Cu2ZrO3 (P21/m)

Cu2ZrO3 was modelled from Cu2ZrS3 (P21/m) by replacing S by O.

How was it computed?
Structure relaxed by r2SCAN+D3(BJ) in our DFT code. Also run on that structure: the hybrid HSE06+D3(BJ) (VASP). Relaxed separately: rVV10 (our DFT code).

Computing times, on virtual CPUs of a shared AMD EPYC server
Method | k-points | One run
r2SCAN+D3(BJ) (our DFT code) | 4×7×3 | 47 s on 1 CPU
r2SCAN+D3(BJ) (VASP) | 4×7×3 | not given
rVV10 (our DFT code) | 4×7×3 | 30 s on 1 CPU
DD-RSH-CAM (VASP) | 2×4×2 | not given
HSE06+D3(BJ) (VASP) | 6×10×4 | not given
One run is the wall time to compute the 12-atom cell from scratch, at fixed geometry with those k-points, plus any analysis of its bands, orbitals and charges, which differs between methods. HSE06+D3(BJ) (VASP) takes its exact exchange from every second k-point along each axis. One run of DD-RSH-CAM (VASP) leaves out the run for its permittivity.

An atom moved by 1.5 Å as the cell relaxed, so its bonds may not be those that it was built with. The cell's proportions changed by 93% as it relaxed. A machine-learned potential finds that this structure, once disturbed, distorts and gains at least 9 meV per atom.

Where are the atoms?
The crystal is monoclinic (P21/m). Its primitive cell in fractional coordinates:
a, b, c = 6.123, 3.239, 8.803 Å; α, β, γ = 90°, 58.17°, 90°
O 0.7233 0.75 0.7115
O 0.2767 0.25 0.2885
O 0.6904 0.75 0.4222
O 0.3096 0.25 0.5778
O 0.7345 0.75 0.1226
O 0.2655 0.25 0.8774
Cu 0.047 0.75 0.3472
Cu 0.953 0.25 0.6528
Cu 0.7122 0.75 0.9246
Cu 0.2878 0.25 0.0754
Zr 0.3982 0.75 0.7041
Zr 0.6018 0.25 0.2959

What does the calculation predict?
Property | Method and value
Band gap (eV) | r2SCAN+D3(BJ) gives 1.32, HSE06+D3(BJ) gives 2.72, rVV10 gives 0.93
Formation energy (eV/atom) | r2SCAN+D3(BJ) gives −1.916, rVV10 gives −1.894
Volume per atom (Å³) | r2SCAN+D3(BJ) gives 12.36, rVV10 gives 13.08
Harmonic-mean electron mass (m_e) | r2SCAN+D3(BJ) gives 1.071, rVV10 gives 0.973

In r2SCAN+D3(BJ) the gap is indirect; the valence edge is mainly Cu d and O p. The hybrid DD-RSH-CAM in the program VASP disagrees on the band gap, giving 3.52 eV.

What is known of its stability?
At 0 K, rVV10 finds it unstable, with imaginary vibration at the zone centre (down to 79i cm⁻¹).